ScMnSn (Pnma)

This crystal was modelled from ScMnGe (P-62m) by relaxing it anew from a structure of space group Pnma, then replacing Ge by Sn.

The geometry is from PBEsol (our DFT code, 420 eV cutoff) under symmetry constraints. Single-point runs followed with the hybrid HSE06 (our DFT code) and r2SCAN (VASP). Values from the machine-learned potential PET-OMat-S follow a separate relaxation.

Computing times, on virtual CPUs of a shared AMD EPYC server
Method | k-points | One run
PBEsol (our DFT code) | 5×9×4 | 3.1 min on 1 CPU
r2SCAN (VASP) | 5×9×4 | not given
MVS (VASP) | 5×9×4 | not given
HSE06 (our DFT code) | 5×9×4 | 2.2 min on 16 CPUs
PET-OMat-S | n/a | under 1 s on 1 CPU
PBEsol+DMFT (w2dynamics) | 8×6×4 | not given
One run is the wall time to compute the 12-atom cell from scratch, at fixed geometry with those k-points, plus any analysis of its bands, orbitals and charges, which differs between methods. DMFT's k-points and times are for primitive cells, which can have fewer atoms, and one run covers its bands and all the iterations of its loop.

The formation energy's elemental references include antiferromagnetic fcc Mn. HSE06 tends to make a metal's bands too wide and its moments too large, so a GGA is often nearer to measurement. The density of states is a broadened average over interpolated bands, and can be 20% or more from the value at the Fermi level itself. Bulk ScMnSn was computed with one antiparallel order, which can lower its symmetry. At its relaxed geometry under PBEsol, the parallel order ends about 100 meV per magnetic atom higher, and no other order was tried.

data_ScMnSn
_symmetry_space_group_name_H-M 'Pnma'
_symmetry_Int_Tables_number 62
_cell_length_a 6.918
_cell_length_b 4.175
_cell_length_c 7.989
_cell_angle_alpha 90
_cell_angle_beta 90
_cell_angle_gamma 90
loop_
_atom_site_label
_atom_site_fract_x
_atom_site_fract_y
_atom_site_fract_z
Sc1 0.0257 0.25 0.8027
Mn1 0.1364 0.25 0.4367
Sn1 0.2561 0.25 0.1164

Property | Method and value
Formation energy (eV/atom) | PBEsol gives −0.317, PET-OMat-S gives −0.315
Volume per atom (Å³) | PBEsol gives 19.23, PET-OMat-S gives 20.17
Bulk modulus (GPa) | PET-OMat-S gives 64
Density of states within 0.4 eV of E_F (states/eV per atom) | PBEsol gives 0.89, HSE06 gives 0.49, r2SCAN gives 0.68

It has no band gap in PBEsol, and the states at the Fermi level are mainly Mn d and Sc d. It has none in HSE06 either. Dynamical mean-field theory (PBEsol+DMFT in w2dynamics; U = 6 eV and J = 0.76 eV on Mn d) describes the paramagnet at 600 K. Such results depend on U and J. The paramagnet is a bad metal, in which d electrons of Mn scatter too strongly to form quasiparticles, so it has no mass enhancement. It has unscreened d moments of up to 3.2 μB.

At 0 K, PET-OMat-S finds no imaginary vibration in a supercell of 24 atoms.